Relaxed structures: TiMn2Pt

In TiMn2Pt, one Ti atom in 8 was replaced by Zr or Mo. All runs used one cell of 32 atoms, in which the atoms and the lattice relaxed.

TiMn2Pt (P4/mmm), spin-polarized, relaxed in r2SCAN+rVV10:
{"group": "P4/mmm", "cell": {"a": 3.846, "c": 3.937}, "sites": [["Mn", "2e", 0, 0.5, 0.5], ["Pt", "1c", 0.5, 0.5, 0], ["Ti", "1a", 0, 0, 0]]}

Zr substituting for Ti in TiMn2Pt (P4/mmm), 1 in 8, spin-polarized, relaxed in r2SCAN:
{"group": "I4/mmm", "cell": {"a": 7.757, "c": 15.92}, "sites": [["Mn", "16n", 0, 0.2489, 0.3743], ["Mn", "16n", 0, 0.2547, 0.1268], ["Pt", "8f", 0.25, 0.25, 0.25], ["Pt", "8h", 0.2456, 0.2456, 0.5], ["Ti", "2b", 0, 0, 0.5], ["Ti", "4c", 0, 0.5, 0], ["Ti", "4d", 0, 0.5, 0.25], ["Ti", "4e", 0, 0, 0.2481], ["Zr", "2a", 0, 0, 0]]}

Zr substituting for Ti in TiMn2Pt (P4/mmm), 1 in 8, spin-polarized, relaxed in PBEsol:
{"group": "I4/mmm", "cell": {"a": 7.512, "c": 15.3}, "sites": [["Mn", "16n", 0, 0.2424, 0.3723], ["Mn", "16n", 0, 0.2652, 0.1248], ["Pt", "8f", 0.25, 0.25, 0.25], ["Pt", "8h", 0.2442, 0.2442, 0.5], ["Ti", "2b", 0, 0, 0.5], ["Ti", "4c", 0, 0.5, 0], ["Ti", "4d", 0, 0.5, 0.25], ["Ti", "4e", 0, 0, 0.2332], ["Zr", "2a", 0, 0, 0]]}

Zr substituting for Ti in TiMn2Pt (P4/mmm), 1 in 8, spin-polarized, relaxed in r2SCAN+rVV10:
{"group": "I4/mmm", "cell": {"a": 7.73, "c": 15.816}, "sites": [["Mn", "16n", 0, 0.249, 0.3743], ["Mn", "16n", 0, 0.2547, 0.1268], ["Pt", "8f", 0.25, 0.25, 0.25], ["Pt", "8h", 0.2456, 0.2456, 0.5], ["Ti", "2b", 0, 0, 0.5], ["Ti", "4c", 0, 0.5, 0], ["Ti", "4d", 0, 0.5, 0.25], ["Ti", "4e", 0, 0, 0.2481], ["Zr", "2a", 0, 0, 0]]}

Mo substituting for Ti in TiMn2Pt (P4/mmm), 1 in 8, spin-polarized, relaxed in r2SCAN:
{"group": "I-4m2", "cell": {"a": 7.753, "c": 15.659}, "sites": [["Mn", "8i", 0, 0.245, 0.8789], ["Mn", "8i", 0, 0.2477, 0.3746], ["Mn", "8i", 0, 0.2519, 0.125], ["Mn", "8i", 0, 0.2523, 0.6253], ["Mo", "2a", 0, 0, 0], ["Pt", "8g", 0.2461, 0.2461, 0.5], ["Pt", "8h", 0.2495, 0.2505, 0.75], ["Ti", "2b", 0, 0, 0.5], ["Ti", "2c", 0, 0.5, 0.25], ["Ti", "2d", 0, 0.5, 0.75], ["Ti", "4e", 0, 0, 0.2503], ["Ti", "4f", 0, 0.5, 0.0006]]}

Mo substituting for Ti in TiMn2Pt (P4/mmm), 1 in 8, spin-polarized, relaxed in PBEsol:
{"group": "I-4m2", "cell": {"a": 7.503, "c": 15.079}, "sites": [["Mn", "8i", 0, 0.2446, 0.124], ["Mn", "8i", 0, 0.2447, 0.8761], ["Mn", "8i", 0, 0.2527, 0.3755], ["Mn", "8i", 0, 0.2528, 0.6245], ["Mo", "2a", 0, 0, 0], ["Pt", "8g", 0.2483, 0.2483, 0.5], ["Pt", "8h", 0.25, 0.25, 0.75], ["Ti", "2b", 0, 0, 0.5], ["Ti", "2c", 0, 0.5, 0.25], ["Ti", "2d", 0, 0.5, 0.75], ["Ti", "4e", 0, 0, 0.254], ["Ti", "4f", 0, 0.5, 0.0002]]}

Mo substituting for Ti in TiMn2Pt (P4/mmm), 1 in 8, spin-polarized, relaxed in r2SCAN+rVV10:
{"group": "I-4m2", "cell": {"a": 7.72, "c": 15.576}, "sites": [["Mn", "8i", 0, 0.2451, 0.8785], ["Mn", "8i", 0, 0.2483, 0.3747], ["Mn", "8i", 0, 0.2513, 0.125], ["Mn", "8i", 0, 0.2522, 0.6253], ["Mo", "2a", 0, 0, 0], ["Pt", "8g", 0.2463, 0.2463, 0.5], ["Pt", "8h", 0.2495, 0.2505, 0.75], ["Ti", "2b", 0, 0, 0.5], ["Ti", "2c", 0, 0.5, 0.25], ["Ti", "2d", 0, 0.5, 0.75], ["Ti", "4e", 0, 0, 0.2501], ["Ti", "4f", 0, 0.5, 0.0003]]}
